Computed properties of Be3HgTeS3 (R3m)

Be3HgTeS3 was derived from HgSe (F-43m) by replacing 75% of the Hg by Be in an ordered pattern, then replacing Se by Te, then replacing 75% of the Te by S in an ordered pattern.

The geometry is from HSE06 (our DFT code, 420 eV cutoff) under symmetry constraints. Values from r2SCAN (our DFT code) and the machine-learned potential MACE-MPA-0 follow a separate relaxation.

Computing times, on virtual CPUs of a shared AMD EPYC server
Method | k-points | One run
HSE06 (our DFT code) | 5×5×5 | 69 s on 2 CPUs
r2SCAN (our DFT code) | 5×5×5 | 30 s on 1 CPU
DD-r2SCANH (VASP) | 3×3×3 | not given
MACE-MPA-0 | n/a | under 1 s on 1 CPU
One run is the wall time to compute the 8-atom cell from scratch, at fixed geometry with those k-points, plus any analysis of its bands, orbitals and charges, which differs between methods. One run of DD-r2SCANH (VASP) leaves out the run for its permittivity.

Spin-orbit coupling is left out of the properties listed below, though the crystal holds Hg and Te. The formation energy's elemental references include the S8 molecule.

Trigonal, R3m (No. 160, hexagonal axes), with a = 7.547 Å, c = 9.181 Å
S 9b (0.5179, 0.0357, 0.254)
Te 3a (0, 0, 0.229)
Be 9b (0.3557, 0.1778, 0.163)
Hg 3a (0, 0, 0.518)

Be has 3 S at 2.16 to 2.26 and 1 Te at 2.40 Å; Hg has 3 S at 2.50 and 1 Te at 2.65 Å.

At 0 K, PBEsol in our DFT code finds no imaginary vibration at the zone centre. Its HSE06 energy of mixing from Be3HgTe4 and Be3HgS4 in the P-43m structure is +64 meV/atom.

Property | Method and value
Band gap (eV) | HSE06 gives 1.81, r2SCAN gives 1.29
Formation energy (eV/atom) | HSE06 gives −0.667, r2SCAN gives −0.681, MACE-MPA-0 gives −0.523
Volume per atom (Å³) | HSE06 gives 18.87, r2SCAN gives 19.04, MACE-MPA-0 gives 19.35
Bulk modulus (GPa) | HSE06 gives 73, r2SCAN gives 72, MACE-MPA-0 gives 63
Harmonic-mean electron mass (m_e) | HSE06 gives 0.235, r2SCAN gives 0.216
Harmonic-mean hole mass (m_e) | HSE06 gives 0.35, r2SCAN gives 0.35

In HSE06 the gap is indirect.